Monoclinic CuCo4Ni3 from first principles

CuCo4Ni3 was built from IrCo4Ni3 (C2/m) by replacing Ir by Cu.

Method
We optimised the atoms and lattice with plane-wave r2SCAN in VASP, keeping the symmetry. For comparison we relaxed it with PBEsol (VASP) and the machine-learned potential SevenNet-l3i5.

Computing times, on virtual CPUs of a shared Intel Xeon server
Method | k-points | One run
r2SCAN (VASP) | 14×8×14 | not given
PBEsol (VASP) | 14×8×14 | not given
SevenNet-l3i5 | n/a | 1 s on 1 CPU
PBEsol+DMFT (w2dynamics) | 14×8×14 | 22 min on 16 CPUs
One run is the wall time to compute the 8-atom cell from scratch, at fixed geometry with those k-points, plus any analysis of its bands, orbitals and charges, which differs between methods. DMFT's k-points and times are for primitive cells, which can have fewer atoms, and one run covers its bands and all the iterations of its loop.

r2SCAN tends to overstate a metal's moments. The density of states is a broadened average over interpolated bands, and can be 20% or more from the value at the Fermi level itself. The spins were started parallel, and another order may lie lower.

Structure
The crystal is monoclinic (C2/m). Its primitive cell in extended XYZ format, in Å:
8
Lattice="0 2.4622 0 -0.3525 0 4.2459 8.2279 -1.2311 -0.0155" pbc="T T T"
Co 1.958 0 1.584
Co 5.918 1.231 2.646
Co 6.124 0 0.503
Co 1.752 1.231 3.727
Ni 0 0 0
Ni 3.85 0 3.178
Ni 4.025 1.231 1.052
Cu -0.176 1.231 2.123

Stability
At 0 K, SevenNet-l3i5 finds no imaginary vibration in a supercell of 64 atoms. In r2SCAN it is unstable against its elements.

Properties
Property | r2SCAN | PBEsol | SevenNet-l3i5
Formation energy (eV/atom) | 0.041 | 0.050 | −0.005
Spin moment per atom (μB) | 1.16 | 1.02 | n/a
Volume per atom (Å³) | 10.75 | 10.48 | 10.88
Bulk modulus (GPa) | n/a | n/a | 217
Density of states at E_F (states/eV per atom) | 0.95 | 1.09 | n/a

It has no band gap in r2SCAN, and the states at the Fermi level are mainly Co d and Ni d. Dynamical mean-field theory (PBEsol+DMFT in w2dynamics; U = 7.3 eV and J = 0.88 eV on Co d; U = 8.5 eV and J = 0.93 eV on Ni d) describes the paramagnet at 600 K. Such results depend on U and J. The paramagnet is a Fermi liquid. It has a mass enhancement of 2.5 and unscreened d moments of up to 1.0 μB.